Relaxed structures: Sr2CuO2ClI

In Sr2CuO2ClI, a fraction x of the Cl atoms was replaced by Br. Every composition used one cell of 14 atoms with 2 of these sites, and the atoms and the lattice relaxed.

Sr4Cu2O4BrClI2 (Amm2), relaxed in PBEsol (VASP):
{"group": "Amm2", "cell": {"a": 5.607, "b": 5.607, "c": 18.459}, "sites": [["Br", "2b", 0.5, 0, 0.2543], ["Cl", "2a", 0, 0, 0.742], ["Cu", "2a", 0, 0, 0.589], ["Cu", "2b", 0.5, 0, 0.0888], ["I", "2a", 0, 0, 0.4043], ["I", "2b", 0.5, 0, 0.904], ["O", "8f", 0.2504, 0.2495, 0.0891], ["Sr", "2a", 0, 0, 0.0004], ["Sr", "2a", 0, 0, 0.1808], ["Sr", "2b", 0.5, 0, 0.5004], ["Sr", "2b", 0.5, 0, 0.6808]]}

Sr2CuO2BrI (I4mm), relaxed in r2SCAN (VASP):
{"group": "I4mm", "cell": {"a": 4.006, "c": 19.321}, "sites": [["Br", "2a", 0, 0, 0.2521], ["Cu", "2a", 0, 0, 0.4118], ["I", "2a", 0, 0, 0.5901], ["O", "4b", 0, 0.5, 0.4118], ["Sr", "2a", 0, 0, 0.8244], ["Sr", "2a", 0, 0, 0.9975]]}

Sr2CuO2BrI (I4mm), relaxed in PBEsol (VASP):
{"group": "I4mm", "cell": {"a": 3.972, "c": 18.829}, "sites": [["Br", "2a", 0, 0, 0.2495], ["Cu", "2a", 0, 0, 0.4119], ["I", "2a", 0, 0, 0.5926], ["O", "4b", 0, 0.5, 0.4118], ["Sr", "2a", 0, 0, 0.8226], ["Sr", "2a", 0, 0, 0.9991]]}
